Relaxed structures: VPt2Se4Te2

One point defect at a time was put into VPt2Se4Te2: Te vacancy; V-on-Te antisite; Cu interstitial. The perfect cell has 27 atoms. Its lattice was held, and the atoms relaxed.

VPt2Se4Te2 (C2/m), spin-polarized, relaxed in r2SCAN+D3(BJ):
{"group": "C2/m", "cell": {"a": 6.666, "b": 11.158, "c": 5.466, "beta": 93.02}, "sites": [["Pt", "4g", 0, 0.3287, 0], ["Se", "8j", 0.1866, 0.1631, 0.2417], ["Te", "4i", 0.1749, 0.5, 0.2721], ["V", "2a", 0, 0, 0]]}

A neutral Te vacancy in VPt2Se4Te2 (C2/m), 27-atom cell, spin-polarized, relaxed in r2SCAN+D3(BJ):
26
Lattice="-3.1823 -5.5791 -5.3794 -3.1823 5.5791 -5.3794 6.8138 0 -5.6331" pbc="T T T"
Te -4.131 0 -12.358
Se 2.461 -3.688 -12.283
Se -0.84 -1.816 -12.295
Se -0.84 1.816 -12.295
Se 2.461 3.688 -12.283
Pt 0.311 -3.671 -10.972
Pt 0.311 3.671 -10.972
Pt 3.64 -1.942 -10.89
Pt 3.64 1.942 -10.89
V -6.312 0 -10.767
V -0.01 0 -10.8
Se 1.451 -1.753 -9.741
Se 1.451 1.753 -9.741
Te -2.071 0 -9.198
Te 2.356 0 -7.059
Se -1.099 -1.833 -6.671
Se -1.099 1.833 -6.671
Pt 0.205 -3.699 -5.498
Pt 0.205 3.699 -5.498
V 0.17 0 -5.444
Se 1.383 -1.827 -4.193
Se 1.383 1.827 -4.193
Se -1.896 -3.83 -4.125
Te 4.639 0 -4.135
Se -1.896 3.83 -4.125
Te -2.067 0 -3.904

A neutral Te vacancy in VPt2Se4Te2 (C2/m), 27-atom cell, spin-polarized, relaxed in rVV10:
26
Lattice="-3.2287 -5.7047 -5.4758 -3.2287 5.7047 -5.4758 6.8994 0 -5.7258" pbc="T T T"
Te -4.212 0 -12.586
Se 2.51 -3.785 -12.522
Se -0.827 -1.817 -12.509
Se -0.827 1.817 -12.509
Se 2.51 3.785 -12.522
Pt 0.305 -3.758 -11.184
Pt 0.305 3.758 -11.184
Pt 3.671 -1.963 -11.118
Pt 3.671 1.963 -11.118
Pt -2.996 -1.887 -11.044
Pt -2.996 1.887 -11.044
V -6.384 0 -10.938
V -0.195 0 -10.94
Se 1.407 -1.736 -9.967
Se 1.407 1.736 -9.967
Te -2.134 0 -9.221
Te 2.375 0 -7.234
Se -1.052 -1.88 -6.756
Se -1.052 1.88 -6.756
V 0.249 0 -5.521
Se -1.958 -3.95 -4.185
Se 1.381 -1.873 -4.241
Te 4.709 0 -4.218
Se 1.381 1.873 -4.241
Se -1.958 3.95 -4.185
Te -2.07 0 -4.021

A neutral V-on-Te antisite in VPt2Se4Te2 (C2/m), 27-atom cell, spin-polarized, relaxed in r2SCAN+D3(BJ):
27
Lattice="-3.1823 -5.5791 -5.3794 -3.1823 5.5791 -5.3794 6.8138 0 -5.6331" pbc="T T T"
Te -4.191 0 -12.326
Se -0.932 -1.846 -12.229
Se -0.932 1.846 -12.229
Se 2.571 -3.741 -12.067
Se 2.571 3.741 -12.067
Pt 3.42 -1.571 -11.239
Pt 3.42 1.571 -11.239
Pt 0.316 -3.672 -10.896
V 0.281 0 -10.906
Pt 0.316 3.672 -10.896
V -6.094 0 -10.437
Se 1.496 -1.757 -9.685
Se 1.496 1.757 -9.685
Te -1.969 0 -9.413
Se -4.976 -1.819 -9.128
Se -4.976 1.819 -9.128
V -4.115 0 -7.708
Te 2.342 0 -6.942
Se -1.175 -1.794 -6.771
Se -1.175 1.794 -6.771
Pt 0.1 -3.66 -5.465
V 0.031 0 -5.467
Pt 0.1 3.66 -5.465
Se 1.311 -1.811 -4.228
Se 1.311 1.811 -4.228
Te 4.658 0 -4.101
Te -2.097 0 -3.895

A neutral V-on-Te antisite in VPt2Se4Te2 (C2/m), 27-atom cell, spin-polarized, relaxed in rVV10:
27
Lattice="-3.2287 -5.7047 -5.4758 -3.2287 5.7047 -5.4758 6.8994 0 -5.7258" pbc="T T T"
Te -4.256 0 -12.638
Se -0.961 -1.869 -12.43
Se -0.961 1.869 -12.43
Se 2.664 -3.835 -12.282
Se 2.664 3.835 -12.282
Pt 3.474 -1.573 -11.458
Pt 3.474 1.573 -11.458
Pt 0.33 -3.757 -11.102
V 0.251 0 -11.115
Pt 0.33 3.757 -11.102
V -5.991 0 -10.648
Se 1.499 -1.776 -9.878
Se 1.499 1.776 -9.878
Te -2.003 0 -9.515
Se -5.146 -1.833 -9.195
Se -5.146 1.833 -9.195
V -4.233 0 -7.821
Te 2.34 0 -7.056
Se -1.157 -1.839 -6.905
Se -1.157 1.839 -6.905
V -0.034 0 -5.576
Pt 0.035 -3.777 -5.533
Pt 0.035 3.777 -5.533
Se 1.287 -1.854 -4.323
Se 1.287 1.854 -4.323
Te 4.815 0 -4.217
Te -2.111 0 -3.91

A neutral Cu interstitial in VPt2Se4Te2 (C2/m), 27-atom cell, spin-polarized, relaxed in r2SCAN+D3(BJ):
28
Lattice="-3.1823 -5.5791 -5.3794 -3.1823 5.5791 -5.3794 6.8138 0 -5.6331" pbc="T T T"
Te 2.478 0.055 -12.441
Se 2.404 3.766 -12.386
Te -4.148 0.023 -12.321
Se -1.007 1.846 -12.31
Se 2.464 -3.801 -12.226
Se -0.815 -1.768 -12.141
Pt 3.58 -1.867 -11.021
V 0.3 0.287 -10.928
Pt 0.3 3.532 -10.928
Pt -2.981 -1.867 -10.834
Se 1.414 -1.768 -9.715
Se 1.607 1.846 -9.545
Te -1.878 0.055 -9.415
Cu -3.107 2.102 -8.111
Te 2.358 -0.105 -6.969
Se -1.153 -1.823 -6.842
Se -0.927 1.816 -6.683
Pt 0.08 -3.609 -5.51
V 0.121 -0.204 -5.458
Pt 3.482 1.861 -5.549
V -3.153 5.375 -5.385
Pt -3.112 1.97 -5.334
Se 1.318 1.778 -4.25
Se -2.106 -3.763 -4.161
Se 1.377 -1.813 -4.091
Te 4.605 -0.105 -4.128
Se -1.88 3.756 -4.002
Te -2.067 0.023 -3.902

A neutral Cu interstitial in VPt2Se4Te2 (C2/m), 27-atom cell, spin-polarized, relaxed in rVV10:
28
Lattice="-3.2287 -5.7047 -5.4758 -3.2287 5.7047 -5.4758 6.8994 0 -5.7258" pbc="T T T"
Te 2.483 0.039 -12.663
Te -4.223 0.032 -12.571
Se 2.457 3.875 -12.614
Se -1.001 1.888 -12.549
Se 2.523 -3.903 -12.426
Se -0.821 -1.776 -12.359
Pt 3.635 -1.907 -11.202
Pt 0.295 -3.787 -11.118
V 0.295 0.34 -11.118
Pt 0.295 3.617 -11.118
Pt -3.046 -1.907 -11.034
Se 1.411 -1.776 -9.878
Se 1.59 1.888 -9.688
Te -1.894 0.039 -9.574
Cu -3.155 2.145 -8.255
Te 2.356 -0.099 -7.076
Se -1.137 -1.868 -6.992
Se -0.926 1.831 -6.817
Pt 0.085 -3.701 -5.612
V 0.078 -0.24 -5.558
V -3.16 5.464 -5.477
Pt -3.166 2.003 -5.423
Se 1.295 1.801 -4.335
Se -2.155 -3.873 -4.218
Te 4.691 -0.099 -4.209
Se 1.361 -1.83 -4.147
Se -1.944 3.836 -4.043
Te -2.087 0.032 -3.94
